Computed properties of CrHgO2 (R-3m)

CrHgO2 was built from MoZnO2 (R-3m) by replacing Mo by Cr, then replacing Zn by Hg.

The geometry is from r2SCAN (VASP, 520 eV cutoff) under symmetry constraints. Values from PBEsol (VASP) and the machine-learned potential PET-OMat-S follow a separate relaxation.

Computing times, on virtual CPUs of a shared AMD EPYC server
Method | k-points | One run
r2SCAN (VASP) | 15×15×15 | not given
PBEsol (VASP) | 15×15×15 | not given
TM (VASP) | 15×15×15 | not given
PET-OMat-S | n/a | under 1 s on 1 CPU
PBEsol+DMFT (w2dynamics) | 16×16×16 | 9.1 min on 8 CPUs
One run is the wall time to compute the 4-atom cell from scratch, at fixed geometry with those k-points, plus any analysis of its bands, orbitals and charges, which differs between methods. DMFT's k-points and times are for primitive cells, which can have fewer atoms, and one run covers its bands and all the iterations of its loop.

r2SCAN often misses the gap of magnetic compounds like this one. The Fermi velocity is from interpolated bands, which at times puts it 10 to 20% too low. The density of states is a broadened average over interpolated bands, and can be 20% or more from the value at the Fermi level itself. Bulk CrHgO2 was computed with parallel spins. At its relaxed geometry under PBEsol, one antiparallel start ends about 90 meV per magnetic atom higher, and no other order was tried.

data_CrHgO2
_symmetry_space_group_name_H-M 'R-3m'
_symmetry_Int_Tables_number 166
_cell_length_a 2.935
_cell_length_b 2.935
_cell_length_c 21.339
_cell_angle_alpha 90
_cell_angle_beta 90
_cell_angle_gamma 120
loop_
_atom_site_label
_atom_site_fract_x
_atom_site_fract_y
_atom_site_fract_z
O1 0 0 0.1209
Hg1 0 0 0
Cr1 0 0 0.5

Property | r2SCAN | PBEsol | PET-OMat-S
Formation energy (eV/atom) | −1.601 | −1.435 | n/a
Spin moment per atom (μB) | 0.62 | 0.58 | n/a
Volume per atom (Å³) | 13.27 | 13.25 | 13.71
Bulk modulus (GPa) | n/a | n/a | 111
Density of states at E_F (states/eV per atom) | 0.38 | 0.53 | n/a
Mean Fermi velocity (10⁵ m/s) | 3.8 | 2.8 | n/a

It has no band gap in r2SCAN, and the states at the Fermi level are mainly Cr d and O p. Dynamical mean-field theory (PBEsol+DMFT in w2dynamics; U = 5.7 eV and J = 0.7 eV on Cr d; a static U of 8 eV on O p) describes the paramagnet at 600 K. Such results depend on U and J, and some true Mott insulators stay metals. The paramagnet is a metal whose carriers scatter strongly off the large moments of Cr, so no mass enhancement is given. It has unscreened d moments of up to 2.7 μB.

At 0 K, PET-OMat-S finds no imaginary vibration in a supercell of 64 atoms.